Relaxed structures: Pt2S2SeTe

In Pt2S2SeTe, one Se atom in 4 was replaced by Br or I. All runs used one cell of 24 atoms, in which the atoms and the lattice relaxed.

Pt2S2SeTe (Pm), relaxed in PBE+D3(BJ) (GPAW):
{"group": "Pm", "cell": {"a": 4.728, "b": 3.754, "c": 6.505, "beta": 90.06}, "sites": [["Pt", "1a", 0.988, 0, 0.3369], ["Pt", "1b", 0.9848, 0.5, 0.8294], ["S", "1a", 0.7257, 0, 0.6669], ["S", "1b", 0.7511, 0.5, 0.1666], ["Se", "1b", 0.2567, 0.5, 0.5018], ["Te", "1a", 0.2938, 0, 0.9984]]}

Br substituting for Se in Pt2S2SeTe (Pm), 1 in 4, relaxed in PBE+D3(BJ) (GPAW):
24
Lattice="-4.7712 0 6.5348 4.7486 0 6.5163 -4.7599 7.5181 0.0093" pbc="T T T"
S -1.313 3.76 2.159
S -6.073 7.517 2.169
Se -3.538 1.88 3.254
Se -3.565 5.635 3.27
Pt -4.83 3.749 4.33
Pt -0.099 3.807 4.358
Pt -4.859 7.47 4.367
S -5.955 5.631 5.448
S -1.195 5.646 5.438
S -1.195 1.88 5.454
Te -3.379 0.005 6.541
Te -3.379 3.754 6.541
Te 1.383 3.782 6.541
Te -3.377 7.495 6.55
Pt -4.863 1.88 7.597
Pt -0.071 1.88 7.639
Pt -0.085 5.651 7.641
Pt -4.845 5.626 7.65
S -1.298 3.77 8.679
S -6.058 7.507 8.688
Br -3.473 1.88 9.819
Se -3.577 5.642 9.796
Pt -0.082 0.01 10.846
S -1.182 1.88 11.967

I substituting for Se in Pt2S2SeTe (Pm), 1 in 4, relaxed in PBE+D3(BJ) (GPAW):
24
Lattice="-4.7759 0 6.5638 4.7584 0 6.5491 -4.7672 7.5512 0.0074" pbc="T T T"
S -1.308 0.005 2.169
S -1.308 3.771 2.169
Se -3.556 1.888 3.264
Se -3.578 5.65 3.282
Pt -4.843 3.765 4.34
Pt -0.095 3.838 4.391
Pt -4.862 7.489 4.398
S -1.192 1.888 5.486
S -5.973 5.635 5.482
S -1.206 5.692 5.474
Te -3.389 0.005 6.544
Te -3.389 3.77 6.544
Te 1.374 3.804 6.596
Te -3.393 7.523 6.603
Pt -4.863 1.888 7.623
Pt -0.076 1.888 7.678
Pt -4.852 5.636 7.684
Pt -0.084 5.69 7.676
S -1.292 3.803 8.714
S -6.059 7.524 8.722
Se -3.587 5.677 9.838
I -3.374 1.888 9.87
Pt -0.085 0.011 10.889
S -1.192 1.888 12.016
